Relaxed structures: AgAl6

One point defect at a time was put into AgAl6: Al vacancy (next to 3 Ag and 9 Al); Al vacancy (next to 1 Ag and 11 Al); Al-on-Ag antisite. The perfect cell has 28 atoms. Its lattice was held, and the atoms relaxed.

A neutral Al vacancy (next to 3 Ag and 9 Al) in AgAl6 (C2/m), 28-atom cell, relaxed in PBEsol (VASP):
27
Lattice="-0.863 4.0538 6.4411 -0.863 -4.0538 6.4411 8.7626 0 0.0232" pbc="T T T"
Al 7.424 0 0.493
Al 4.788 0 1.391
Al 2.156 0 2.278
Ag 3.965 -2 3.284
Ag 8.304 0 3.26
Ag 3.965 2 3.284
Al 1.347 -2.027 4.144
Al 1.347 2.027 4.144
Al 3.17 0 5.039
Al 7.454 -1.928 5.077
Al 7.454 1.928 5.077
Al 4.867 -1.992 5.968
Al 0.518 0 5.963
Al 4.867 1.992 5.968
Al 2.191 -2.028 6.929
Al 2.191 2.028 6.929
Al 6.552 0 6.955
Al -0.438 -2.027 7.789
Al 3.941 0 7.806
Al -0.438 2.027 7.789
Al 1.314 0 8.749
Al 5.666 -2.106 8.8
Al 5.666 2.106 8.8
Ag 7.46 0 9.641
Al 4.881 0 10.618
Al 2.231 0 11.559
Al -0.435 0 12.364

A neutral Al vacancy (next to 1 Ag and 11 Al) in AgAl6 (C2/m), 28-atom cell, relaxed in PBEsol (VASP):
27
Lattice="-0.863 4.0538 6.4411 -0.863 -4.0538 6.4411 8.7626 0 0.0232" pbc="T T T"
Al 4.833 0 1.339
Al 2.201 0 2.31
Ag 8.301 0 3.221
Al 1.347 -2.008 4.142
Al 1.347 2.008 4.142
Al 5.73 0 4.18
Al 7.478 -2.061 5.114
Al 3.127 0 5.114
Al 7.478 2.061 5.114
Al 4.885 -2.095 6.012
Al 0.468 0 5.961
Al 4.885 2.095 6.012
Al 2.184 -2.021 6.933
Al 2.184 2.021 6.933
Al 6.583 0 6.958
Al -0.471 -2.115 7.776
Al 3.936 0 7.837
Al -0.471 2.115 7.776
Al 5.69 -2.084 8.726
Al 1.26 0 8.709
Al 5.69 2.084 8.726
Ag 3.078 -2 9.703
Ag 7.47 0 9.662
Ag 3.078 2 9.703
Al 4.888 0 10.606
Al 2.214 0 11.529
Al -0.409 0 12.407

A neutral Al-on-Ag antisite in AgAl6 (C2/m), 28-atom cell, relaxed in PBEsol (VASP):
{"group": "C2/m", "cell": {"a": 12.997, "b": 8.108, "c": 8.763, "beta": 97.48}, "sites": [["Ag", "2b", 0, 0.5, 0], ["Ag", "4h", 0, 0.2536, 0.5], ["Al", "2a", 0, 0, 0], ["Al", "4i", 0.0718, 0, 0.7148], ["Al", "4i", 0.0741, 0.5, 0.7177], ["Al", "4i", 0.1442, 0, 0.43], ["Al", "4i", 0.1451, 0.5, 0.4305], ["Al", "4i", 0.2122, 0, 0.1441], ["Al", "4i", 0.2137, 0.5, 0.1452], ["Al", "8j", 0.0707, 0.2485, 0.2161], ["Al", "8j", 0.1445, 0.2479, 0.9313], ["Al", "8j", 0.2133, 0.2501, 0.6436]]}
